Computed properties of Y5N3P2 (R-3m)

Y5N3P2 was modelled from Sc5N3P2 (R-3m; itself made from ScN by substitution) by replacing Sc by Y.

Quantum ESPRESSO relaxed the cell in LDA, with GBRV 1.5 ultrasoft LDA pseudopotentials, cutoffs of 40 Ry for the orbitals and 320 Ry for the density, and Gaussian smearing of 0.1 eV. That geometry also served for LAK (VASP). A copy was also relaxed with the machine-learned potential PET-OMat-S.

Computing times, on virtual CPUs of a shared server
Method | k-points | One run
LDA (Quantum ESPRESSO) | 11×11×11 | 4.1 min on 16 CPUs
LAK (VASP) | 11×11×11 | not given
PET-OMat-S | n/a | under 1 s on 1 CPU
One run is the wall time to compute the 10-atom cell from scratch, at fixed geometry with those k-points, plus any analysis of its bands, orbitals and charges, which differs between methods.

The density of states is a broadened average over interpolated bands, and can be 20% or more from the value at the Fermi level itself. The formation energy's elemental references include orthorhombic P.

data_Y5N3P2
_symmetry_space_group_name_H-M 'R-3m'
_symmetry_Int_Tables_number 166
_cell_length_a 3.567
_cell_length_b 3.567
_cell_length_c 45.33
_cell_angle_alpha 90
_cell_angle_beta 90
_cell_angle_gamma 120
loop_
_atom_site_label
_atom_site_fract_x
_atom_site_fract_y
_atom_site_fract_z
N1 0 0 0.3033
N2 0 0 0.5
P1 0 0 0.0983
Y1 0 0 0.3926
Y2 0 0 0
Y3 0 0 0.1962

Property | Method and value
Formation energy (eV/atom) | LDA gives −1.805, PET-OMat-S gives −1.597
Volume per atom (Å³) | LDA gives 16.65, PET-OMat-S gives 17.62
Bulk modulus (GPa) | PET-OMat-S gives 118
Density of states at E_F (states/eV per atom) | LDA gives 0.17, LAK gives 0.10

It has no band gap in LDA, and the states at the Fermi level are mainly Y d and P p.

At 0 K, PET-OMat-S finds no imaginary vibration in a supercell of 40 atoms.